Relaxed structures: ZrIrCuIn

In ZrIrCuIn, every Cu atom was replaced by Zn, Ag or Au. Each began in the structure of ZrIrCuIn, and the atoms and the lattice relaxed within its symmetry.

ZrIrCuIn (F-43m), relaxed in optB86b-vdW (VASP):
{"group": "F-43m", "cell": {"a": 6.475}, "sites": [["Cu", "4d", 0.25, 0.25, 0.75], ["In", "4b", 0, 0, 0.5], ["Ir", "4c", 0.25, 0.25, 0.25], ["Zr", "4a", 0, 0, 0]]}

ZrIrCuIn (F-43m), relaxed in TM (VASP):
{"group": "F-43m", "cell": {"a": 6.439}, "sites": [["Cu", "4d", 0.25, 0.25, 0.75], ["In", "4b", 0, 0, 0.5], ["Ir", "4c", 0.25, 0.25, 0.25], ["Zr", "4a", 0, 0, 0]]}

ZrIrCuIn (F-43m), relaxed in SCAN (VASP):
{"group": "F-43m", "cell": {"a": 6.427}, "sites": [["Cu", "4d", 0.25, 0.25, 0.75], ["In", "4b", 0, 0, 0.5], ["Ir", "4c", 0.25, 0.25, 0.25], ["Zr", "4a", 0, 0, 0]]}

ZrIrCuIn (F-43m), relaxed in optB88-vdW (SIESTA):
{"group": "F-43m", "cell": {"a": 6.522}, "sites": [["Cu", "4d", 0.25, 0.25, 0.75], ["In", "4b", 0, 0, 0.5], ["Ir", "4c", 0.25, 0.25, 0.25], ["Zr", "4a", 0, 0, 0]]}

ZrIrZnIn (F-43m), relaxed in PBEsol (our DFT code):
{"group": "F-43m", "cell": {"a": 6.483}, "sites": [["In", "4b", 0, 0, 0.5], ["Ir", "4c", 0.25, 0.25, 0.25], ["Zn", "4d", 0.25, 0.25, 0.75], ["Zr", "4a", 0, 0, 0]]}

ZrIrZnIn (F-43m), relaxed in TM (VASP):
{"group": "F-43m", "cell": {"a": 6.49}, "sites": [["In", "4b", 0, 0, 0.5], ["Ir", "4c", 0.25, 0.25, 0.25], ["Zn", "4d", 0.25, 0.25, 0.75], ["Zr", "4a", 0, 0, 0]]}

ZrIrZnIn (F-43m), relaxed in SCAN (VASP):
{"group": "F-43m", "cell": {"a": 6.476}, "sites": [["In", "4b", 0, 0, 0.5], ["Ir", "4c", 0.25, 0.25, 0.25], ["Zn", "4d", 0.25, 0.25, 0.75], ["Zr", "4a", 0, 0, 0]]}

ZrIrZnIn (F-43m), relaxed in HSE06 (our DFT code):
{"group": "F-43m", "cell": {"a": 6.515}, "sites": [["In", "4b", 0, 0, 0.5], ["Ir", "4c", 0.25, 0.25, 0.25], ["Zn", "4d", 0.25, 0.25, 0.75], ["Zr", "4a", 0, 0, 0]]}

ZrIrAgIn (F-43m), relaxed in r2SCAN (our DFT code):
{"group": "F-43m", "cell": {"a": 6.623}, "sites": [["Ag", "4d", 0.25, 0.25, 0.75], ["In", "4b", 0, 0, 0.5], ["Ir", "4c", 0.25, 0.25, 0.25], ["Zr", "4a", 0, 0, 0]]}

ZrIrAgIn (F-43m), relaxed in PBEsol (our DFT code):
{"group": "F-43m", "cell": {"a": 6.578}, "sites": [["Ag", "4d", 0.25, 0.25, 0.75], ["In", "4b", 0, 0, 0.5], ["Ir", "4c", 0.25, 0.25, 0.25], ["Zr", "4a", 0, 0, 0]]}

ZrIrAgIn (F-43m), relaxed in TM (VASP):
{"group": "F-43m", "cell": {"a": 6.591}, "sites": [["Ag", "4d", 0.25, 0.25, 0.75], ["In", "4b", 0, 0, 0.5], ["Ir", "4c", 0.25, 0.25, 0.25], ["Zr", "4a", 0, 0, 0]]}

ZrIrAgIn (F-43m), relaxed in SCAN (VASP):
{"group": "F-43m", "cell": {"a": 6.582}, "sites": [["Ag", "4d", 0.25, 0.25, 0.75], ["In", "4b", 0, 0, 0.5], ["Ir", "4c", 0.25, 0.25, 0.25], ["Zr", "4a", 0, 0, 0]]}

ZrIrAgIn (F-43m), relaxed in HSE06 (our DFT code):
{"group": "F-43m", "cell": {"a": 6.616}, "sites": [["Ag", "4d", 0.25, 0.25, 0.75], ["In", "4b", 0, 0, 0.5], ["Ir", "4c", 0.25, 0.25, 0.25], ["Zr", "4a", 0, 0, 0]]}

ZrIrAuIn (F-43m), unstable to distortion according to a learned potential, relaxed in PBEsol (our DFT code):
{"group": "F-43m", "cell": {"a": 6.601}, "sites": [["Au", "4d", 0.25, 0.25, 0.75], ["In", "4b", 0, 0, 0.5], ["Ir", "4c", 0.25, 0.25, 0.25], ["Zr", "4a", 0, 0, 0]]}

ZrIrAuIn (F-43m), unstable to distortion according to a learned potential, relaxed in optB86b-vdW (VASP):
{"group": "F-43m", "cell": {"a": 6.645}, "sites": [["Au", "4d", 0.25, 0.25, 0.75], ["In", "4b", 0, 0, 0.5], ["Ir", "4c", 0.25, 0.25, 0.25], ["Zr", "4a", 0, 0, 0]]}

ZrIrAuIn (F-43m), unstable to distortion according to a learned potential, relaxed in TM (VASP):
{"group": "F-43m", "cell": {"a": 6.612}, "sites": [["Au", "4d", 0.25, 0.25, 0.75], ["In", "4b", 0, 0, 0.5], ["Ir", "4c", 0.25, 0.25, 0.25], ["Zr", "4a", 0, 0, 0]]}

ZrIrAuIn (F-43m), unstable to distortion according to a learned potential, relaxed in SCAN (VASP):
{"group": "F-43m", "cell": {"a": 6.599}, "sites": [["Au", "4d", 0.25, 0.25, 0.75], ["In", "4b", 0, 0, 0.5], ["Ir", "4c", 0.25, 0.25, 0.25], ["Zr", "4a", 0, 0, 0]]}

ZrIrAuIn (F-43m), unstable to distortion according to a learned potential, relaxed in HSE06 (our DFT code):
{"group": "F-43m", "cell": {"a": 6.632}, "sites": [["Au", "4d", 0.25, 0.25, 0.75], ["In", "4b", 0, 0, 0.5], ["Ir", "4c", 0.25, 0.25, 0.25], ["Zr", "4a", 0, 0, 0]]}

ZrIrAuIn (F-43m), unstable to distortion according to a learned potential, relaxed in optB88-vdW (SIESTA):
{"group": "F-43m", "cell": {"a": 6.702}, "sites": [["Au", "4d", 0.25, 0.25, 0.75], ["In", "4b", 0, 0, 0.5], ["Ir", "4c", 0.25, 0.25, 0.25], ["Zr", "4a", 0, 0, 0]]}

ZrIrAgIn (F-43m), held on the lattice of ZrIrCuIn, relaxed in r2SCAN (our DFT code):
{"group": "F-43m", "cell": {"a": 6.471}, "sites": [["Ag", "4d", 0.25, 0.25, 0.75], ["In", "4b", 0, 0, 0.5], ["Ir", "4c", 0.25, 0.25, 0.25], ["Zr", "4a", 0, 0, 0]]}

ZrIrAgIn (F-43m), held on the lattice of ZrIrCuIn, relaxed in PBEsol (our DFT code):
{"group": "F-43m", "cell": {"a": 6.431}, "sites": [["Ag", "4d", 0.25, 0.25, 0.75], ["In", "4b", 0, 0, 0.5], ["Ir", "4c", 0.25, 0.25, 0.25], ["Zr", "4a", 0, 0, 0]]}

ZrIrAgIn (F-43m), held on the lattice of ZrIrCuIn, relaxed in TM (VASP):
{"group": "F-43m", "cell": {"a": 6.439}, "sites": [["Ag", "4d", 0.25, 0.25, 0.75], ["In", "4b", 0, 0, 0.5], ["Ir", "4c", 0.25, 0.25, 0.25], ["Zr", "4a", 0, 0, 0]]}

ZrIrAgIn (F-43m), held on the lattice of ZrIrCuIn, relaxed in SCAN (VASP):
{"group": "F-43m", "cell": {"a": 6.427}, "sites": [["Ag", "4d", 0.25, 0.25, 0.75], ["In", "4b", 0, 0, 0.5], ["Ir", "4c", 0.25, 0.25, 0.25], ["Zr", "4a", 0, 0, 0]]}

ZrIrAgIn (F-43m), held on the lattice of ZrIrCuIn, relaxed in HSE06 (our DFT code):
{"group": "F-43m", "cell": {"a": 6.472}, "sites": [["Ag", "4d", 0.25, 0.25, 0.75], ["In", "4b", 0, 0, 0.5], ["Ir", "4c", 0.25, 0.25, 0.25], ["Zr", "4a", 0, 0, 0]]}
